Relaxed structures: ZrTiC2

One point defect at a time was put into ZrTiC2: Ti-on-Zr antisite; O interstitial. The perfect cell has 28 atoms. Its lattice was held, and the atoms relaxed.

A neutral O interstitial in ZrTiC2 (R-3m), 28-atom cell, relaxed in PBE (Quantum ESPRESSO):
29
Lattice="-1.6048 4.6327 -5.2101 -3.2096 -3.7062 -5.2101 -4.8145 0.9265 5.2101" pbc="T T T"
C -4.77 0.864 -6.628
Zr -4.781 -0.973 -5.218
Zr -6.418 1.759 -5.215
Zr -3.176 1.815 -5.241
C -3.126 0.011 -3.973
C -7.991 2.711 -3.865
C -4.792 2.764 -3.862
C -4.769 -2.83 -3.836
C -6.371 -0.049 -3.824
C -1.561 2.727 -3.846
Ti -3.085 -2.074 -2.668
Ti -1.548 0.921 -2.653
Ti -4.878 1.072 -2.686
Ti -6.479 -1.952 -2.626
Ti -7.999 0.848 -2.632
Ti -6.406 3.673 -2.611
Ti -3.164 3.655 -2.62
O -3.929 -0.464 -1.914
C -8.007 -0.985 -1.413
C -1.516 -1.001 -1.408
C -6.378 1.823 -1.42
C -3.168 1.89 -1.401
C -4.797 4.584 -1.403
C -4.941 -1.096 -1.308
Zr -6.439 -0.037 0.007
Zr -3.169 -0.04 0.029
Zr -4.778 2.732 -0.036
Zr -6.399 5.491 -0.035
C -4.783 0.885 1.366
